Ti2NbMoC4 (R-3m)

The starting structure is that of TiNbC2 (R-3m), with 1/2 of the Nb replaced by Mo in one ordered arrangement.

The geometry is from r2SCAN (our DFT code, 500 eV cutoff) under symmetry constraints. Single-point runs followed with the hybrid HSE06 (our DFT code). Values from PBEsol (our DFT code) and the machine-learned potential PET-OMAD-S follow a separate relaxation.

Computing times, on virtual CPUs of a shared AMD EPYC server
Method | k-points | One run
r2SCAN (our DFT code) | 15×15×15 | 1.9 min on 1 CPU
r2SCAN (VASP) | 15×15×15 | not given
PBEsol (our DFT code) | 15×15×15 | 75 s on 1 CPU
r2SCAN+SOC (our DFT code) | 15×15×15 | 87 s on 4 CPUs
HSE06 (our DFT code) | 14×14×14 | 47 s on 16 CPUs
HISS (our DFT code) | 14×14×14 | 54 s on 16 CPUs
PET-OMAD-S | n/a | under 1 s on 1 CPU
One run is the wall time to compute the 8-atom cell from scratch, at fixed geometry with those k-points, plus any analysis of its bands, orbitals and charges, which differs between methods.

The formation energy's elemental references include diamond-cubic C. HSE06 tends to make a metal's bands too wide and its moments too large, so a GGA is often nearer to measurement. The density of states is a broadened average over interpolated bands, and can be 20% or more from the value at the Fermi level itself.

The crystal is trigonal (R-3m). Its primitive cell in extended XYZ format, in Å:
8
Lattice="-3.0844 0 0 1.5422 -2.6712 0 1.5422 0.8904 10.1343" pbc="T T T"
C -1.542 -0.89 1.318
C 0 0 3.806
C 0 -1.781 6.329
C 1.542 -0.89 8.817
Ti 0 0 7.568
Ti 0 -1.781 2.567
Nb 0 0 0
Mo 1.542 -0.89 5.067

Property | r2SCAN | HSE06 | PBEsol | PET-OMAD-S
Formation energy (eV/atom) | −0.732 | n/a | −0.666 | −0.668
Volume per atom (Å³) | 10.44 | n/a | 10.21 | 10.21
Bulk modulus (GPa) | n/a | n/a | 304 | 267
Density of states at E_F (states/eV per atom) | 0.37 | 0.30 | 0.38 | n/a
Shear modulus (GPa) | n/a | n/a | 205 | 157
Debye temperature from elasticity (K) | n/a | n/a | 836 | 735
Highest phonon at Γ (cm⁻¹) | n/a | n/a | 708 | 700

It has no band gap in r2SCAN, and the states at the Fermi level are mainly Ti d, Mo d and Nb d. It has none in HSE06 or HISS either.

At 0 K, PBEsol finds no imaginary vibration at the zone centre, though PET-OMAD-S finds it unstable, with imaginary vibration in a supercell of 32 atoms (down to 175i cm⁻¹).